Relaxed structures: InGa5Al2N8

In InGa5Al2N8, one N atom in 16 (next to 1 Al, 2 Ga and 1 In) was replaced by O or P. All runs used one cell of 32 atoms, in which the atoms and the lattice relaxed.

O substituting for N (next to 1 Al, 2 Ga and 1 In) in InGa5Al2N8 (C222), 1 in 16, relaxed in r2SCAN:
32
Lattice="4.5301 -4.5411 4.5438 4.536 4.5464 4.5431 -4.5328 4.5404 4.5458" pbc="T T T"
Ga -0.003 0.003 2.269
Ga -2.257 2.268 2.289
N 1.109 1.149 3.413
N 3.357 -1.236 3.523
N -1.181 3.291 3.549
Ga 2.189 -0.051 4.5
Ga -2.3 4.541 4.549
Ga 2.317 4.545 4.549
Al 4.525 -2.31 4.556
Al 0.006 2.216 4.558
O 3.361 1.3 5.479
N 1.204 3.29 5.568
N 3.432 -3.391 5.684
N -1.097 1.147 5.686
N 5.628 3.392 5.682
Ga -0.005 0.002 6.816
In 4.521 -0.004 6.835
Ga 6.8 2.264 6.821
In 0.002 4.543 6.808
Ga 2.244 2.302 6.858
N 1.096 1.148 7.957
N 3.439 3.398 7.954
N -1.097 7.936 7.951
N 5.716 1.238 8.075
N 1.178 5.776 8.072
Al 4.526 2.306 9.089
Ga 2.306 4.553 9.1
Al 0.029 6.889 9.055
N 3.348 1.238 10.106
N 1.174 3.316 10.109
N 5.633 3.395 10.228
Ga 2.268 2.273 11.347

O substituting for N (next to 1 Al, 2 Ga and 1 In) in InGa5Al2N8 (C222), 1 in 16, relaxed in PBEsol:
32
Lattice="4.5325 -4.5387 4.5415 4.5388 4.5464 4.5429 -4.5355 4.54 4.5458" pbc="T T T"
Ga -0.003 0.003 2.269
Ga -2.26 2.268 2.285
N 1.11 1.15 3.411
N 3.357 -1.232 3.519
N -1.184 3.297 3.542
Ga 2.188 -0.051 4.498
Ga -2.303 4.541 4.549
Ga 2.319 4.545 4.548
Al 4.527 -2.308 4.553
Al 0.004 2.218 4.556
O 3.362 1.292 5.491
N 1.204 3.294 5.567
N 3.432 -3.389 5.682
N -1.1 1.147 5.685
N 5.634 3.394 5.682
In 4.532 -0.007 6.836
Ga 6.805 2.267 6.817
In 0.003 4.543 6.808
Ga 2.242 2.306 6.861
N 1.098 1.149 7.953
N 3.44 3.4 7.952
N -1.099 7.936 7.951
N 5.72 1.239 8.07
N 1.181 5.774 8.069
Al 4.529 2.307 9.087
Ga 2.309 4.553 9.097
Al 0.029 6.887 9.056
N 3.348 1.237 10.105
N 1.177 3.319 10.108
N 5.637 3.397 10.227
Ga 2.27 2.275 11.347
Ga 4.533 4.55 11.357

O substituting for N (next to 1 Al, 2 Ga and 1 In) in InGa5Al2N8 (C222), 1 in 16, relaxed in r2SCAN+rVV10:
32
Lattice="4.5202 -4.5315 4.5345 4.5262 4.5368 4.5337 -4.523 4.5308 4.5365" pbc="T T T"
Ga -0.003 0.003 2.265
Ga -2.253 2.263 2.283
N 1.107 1.146 3.406
N 3.349 -1.233 3.516
N -1.179 3.285 3.541
Al 4.515 -2.305 4.546
Ga 2.184 -0.051 4.491
Al 0.006 2.211 4.548
Ga -2.296 4.531 4.54
Ga 2.312 4.535 4.539
O 3.352 1.296 5.468
N 1.202 3.282 5.556
N 3.424 -3.384 5.673
N -1.095 1.144 5.674
N 5.616 3.384 5.671
Ga -0.005 0.002 6.802
In 4.51 -0.004 6.821
Ga 2.239 2.296 6.846
Ga 6.786 2.26 6.807
In 0.003 4.532 6.794
N 1.094 1.145 7.94
N 3.432 3.391 7.938
N -1.095 7.92 7.934
N 5.704 1.235 8.058
N 1.176 5.764 8.056
Al 0.029 6.874 9.036
Al 4.517 2.302 9.07
Ga 2.301 4.543 9.081
N 3.34 1.235 10.085
N 1.171 3.31 10.088
N 5.622 3.388 10.208
Ga 2.263 2.269 11.325

P substituting for N (next to 1 Al, 2 Ga and 1 In) in InGa5Al2N8 (C222), 1 in 16, relaxed in r2SCAN:
32
Lattice="4.569 -4.5755 4.5665 4.598 4.6098 4.5719 -4.5833 4.5808 4.5862" pbc="T T T"
N 1.068 1.166 3.391
N 3.373 -1.288 3.495
N -1.204 3.304 3.594
Ga 2.098 -0.158 4.45
Al 4.553 -2.323 4.586
Al -0.004 2.242 4.602
Ga 2.36 4.602 4.605
P 3.39 1.225 5.607
N 1.148 3.402 5.617
N 3.457 -3.412 5.708
N -1.122 1.165 5.719
N -3.422 3.478 5.72
Ga 2.311 -2.28 6.841
Ga -0.009 0.032 6.838
Ga 4.57 4.61 6.839
In -0.029 4.626 6.905
Ga -2.263 6.863 6.853
In 4.72 -0.126 7.006
Ga 2.164 2.426 7.003
N 3.469 3.49 8.044
N 1.056 1.172 8.051
N 1.26 5.863 8.073
N 5.814 1.279 8.155
Al 0.191 7.101 9.008
Ga 2.271 0.045 9.145
Al 4.559 2.334 9.144
Ga 2.338 4.63 9.172
N 3.389 1.261 10.169
N 1.227 3.319 10.162
N 5.643 3.401 10.29
Ga 2.293 6.874 11.429
N 3.475 3.495 12.538

P substituting for N (next to 1 Al, 2 Ga and 1 In) in InGa5Al2N8 (C222), 1 in 16, relaxed in PBEsol:
32
Lattice="4.5708 -4.5731 4.5656 4.5993 4.6071 4.5711 -4.5844 4.5787 4.5847" pbc="T T T"
N 1.069 1.164 3.389
N 3.373 -1.286 3.492
N -1.206 3.304 3.592
Ga 2.096 -0.161 4.446
Al 4.554 -2.32 4.587
Al -0.001 2.242 4.601
Ga 2.361 4.598 4.603
P 3.389 1.227 5.601
N 1.15 3.402 5.619
N 3.457 -3.412 5.707
N -1.122 1.165 5.717
N -3.421 3.477 5.722
Ga 2.313 -2.279 6.837
Ga -0.008 0.033 6.836
Ga 4.571 4.605 6.837
In -0.029 4.624 6.904
Ga -2.263 6.859 6.857
In 4.717 -0.123 7.002
Ga 2.164 2.427 7.005
N 1.058 1.17 8.049
N 3.47 3.489 8.042
N 1.263 5.855 8.069
N 5.818 1.275 8.15
Al 0.195 7.1 9.001
Ga 2.273 0.046 9.143
Al 4.56 2.33 9.142
Ga 2.339 4.627 9.172
N 3.389 1.258 10.171
N 1.23 3.319 10.163
N 5.646 3.398 10.291
Ga 2.294 6.869 11.423
N 3.474 3.495 12.534

P substituting for N (next to 1 Al, 2 Ga and 1 In) in InGa5Al2N8 (C222), 1 in 16, relaxed in r2SCAN+rVV10:
32
Lattice="4.5599 -4.5659 4.5567 4.5893 4.6008 4.5623 -4.5742 4.5715 4.5765" pbc="T T T"
N 1.066 1.164 3.383
N 3.366 -1.286 3.487
N -1.203 3.297 3.587
Ga 2.093 -0.159 4.439
Al 4.544 -2.318 4.576
Al -0.003 2.238 4.593
Ga 2.356 4.593 4.595
P 3.384 1.222 5.595
N 1.146 3.396 5.605
N 3.45 -3.405 5.696
N -1.12 1.163 5.706
N -3.415 3.472 5.709
Ga 2.306 -2.274 6.825
Ga -0.009 0.033 6.824
Ga 4.561 4.6 6.824
Ga -2.258 6.849 6.84
In -0.029 4.618 6.891
In 4.712 -0.127 6.992
Ga 2.159 2.423 6.989
N 1.053 1.169 8.034
N 3.462 3.484 8.027
N 5.804 1.278 8.138
N 1.259 5.851 8.056
Al 0.192 7.088 8.988
Ga 2.267 0.046 9.125
Al 4.55 2.33 9.125
Ga 2.333 4.621 9.153
N 3.382 1.259 10.147
N 1.226 3.312 10.139
N 5.632 3.394 10.269
Ga 2.288 6.86 11.403
N 3.467 3.489 12.511
